Relaxed structures: WCr2P3

Films of WCr2P3 with (11-20) faces were cut to different thicknesses. Each has the bulk's composition, and bare surfaces. The in-plane lattice was held at the bulk's, and all atoms relaxed.

WCr2P3 (P-6m2), relaxed in PBEsol:
{"group": "P-6m2", "cell": {"a": 3.114, "c": 9.09}, "sites": [["Cr", "2g", 0, 0, 0.3398], ["P", "1d", "1/3", "2/3", 0.5], ["P", "2h", "1/3", "2/3", 0.1813], ["W", "1a", 0, 0, 0]]}

The (11-20) surface of WCr2P3 (P-6m2), 4.7 Å film, relaxed in PBEsol (doubtful):
18
Lattice="9.0902 0 0 0 5.3932 0 0 0 16.1121" pbc="T T F"
P 1.654 0.817 6.245
P 7.437 0.817 6.245
P 4.545 0.846 6.31
W 0 2.569 6.829
Cr 3.098 2.54 7.048
Cr 5.992 2.54 7.048
Cr 3.049 0.138 8.056
Cr 6.041 0.138 8.056
W 0 0.174 8.056
P 1.586 3.855 8.056
P 4.545 3.944 8.056
P 7.504 3.855 8.056
Cr 3.098 2.54 9.064
Cr 5.992 2.54 9.064
W 0 2.569 9.283
P 4.545 0.846 9.802
P 1.654 0.817 9.867
P 7.437 0.817 9.867

The (11-20) surface of WCr2P3 (P-6m2), 6.2 Å film, relaxed in PBEsol (doubtful):
24
Lattice="9.0902 0 0 0 5.3932 0 0 0 17.6681" pbc="T T F"
P 1.644 0.846 6.318
P 7.447 0.846 6.318
P 4.545 0.873 6.426
W 0 2.569 6.762
Cr 3.083 2.564 6.819
Cr 6.007 2.564 6.819
W 0 0.083 8.035
Cr 3.073 0.085 8.055
Cr 6.017 0.085 8.055
P 1.639 3.681 8.063
P 4.545 3.693 8.093
P 7.451 3.681 8.063
P 1.639 0.985 9.606
P 4.545 0.997 9.575
P 7.451 0.985 9.606
W 0 2.78 9.633
Cr 3.073 2.782 9.613
Cr 6.017 2.782 9.613
Cr 3.083 5.261 10.849
Cr 6.007 5.261 10.849
W 0 5.266 10.906
P 4.545 3.57 11.242
P 1.644 3.542 11.35
P 7.447 3.542 11.35

The (11-20) surface of WCr2P3 (P-6m2), 7.8 Å film, relaxed in PBEsol (doubtful):
30
Lattice="9.0902 0 0 0 5.3932 0 0 0 19.2241" pbc="T T F"
P 1.625 0.809 6.321
P 7.465 0.809 6.321
P 4.545 0.823 6.375
W 0 2.555 6.733
Cr 3.091 2.519 6.809
Cr 6 2.519 6.809
P 1.648 3.677 8.034
P 7.442 3.677 8.034
W 0 0.073 8.081
Cr 3.079 0.085 8.078
Cr 6.012 0.085 8.078
P 4.545 3.68 8.064
P 1.649 0.977 9.612
P 4.545 0.999 9.612
P 7.441 0.977 9.612
W 0 2.781 9.612
Cr 3.076 2.788 9.612
Cr 6.015 2.788 9.612
W 0 0.073 11.143
Cr 3.079 0.085 11.146
Cr 6.012 0.085 11.146
P 1.648 3.677 11.19
P 4.545 3.68 11.16
P 7.442 3.677 11.19
Cr 3.091 2.519 12.415
Cr 6 2.519 12.415
W 0 2.555 12.491
P 4.545 0.823 12.849
P 1.625 0.809 12.903
P 7.465 0.809 12.903

The (11-20) surface of WCr2P3 (P-6m2), 9.3 Å film, relaxed in PBEsol (doubtful):
36
Lattice="9.0902 0 0 0 5.3932 0 0 0 20.7802" pbc="T T F"
P 1.63 0.803 6.297
P 7.46 0.803 6.297
P 4.545 0.817 6.354
W 0 2.546 6.748
Cr 3.094 2.514 6.825
Cr 5.996 2.514 6.825
W 0 0.061 8.041
Cr 3.082 0.067 8.039
Cr 6.009 0.067 8.039
P 1.645 3.663 8.045
P 7.446 3.663 8.045
P 4.545 3.669 8.078
P 1.653 0.956 9.588
P 4.545 0.965 9.584
P 7.437 0.956 9.588
W 0 2.76 9.635
Cr 3.081 2.767 9.639
Cr 6.009 2.767 9.639
W 0 0.063 11.145
Cr 3.081 0.07 11.141
Cr 6.009 0.07 11.141
P 1.653 3.653 11.193
P 4.545 3.661 11.196
P 7.437 3.653 11.193
P 1.645 0.966 12.736
P 4.545 0.973 12.702
P 7.446 0.966 12.736
W 0 2.758 12.739
Cr 3.082 2.764 12.741
Cr 6.009 2.764 12.741
W 0 5.243 14.033
Cr 3.094 5.211 13.956
Cr 5.996 5.211 13.956
P 4.545 3.514 14.426
P 1.63 3.5 14.483
P 7.46 3.5 14.483
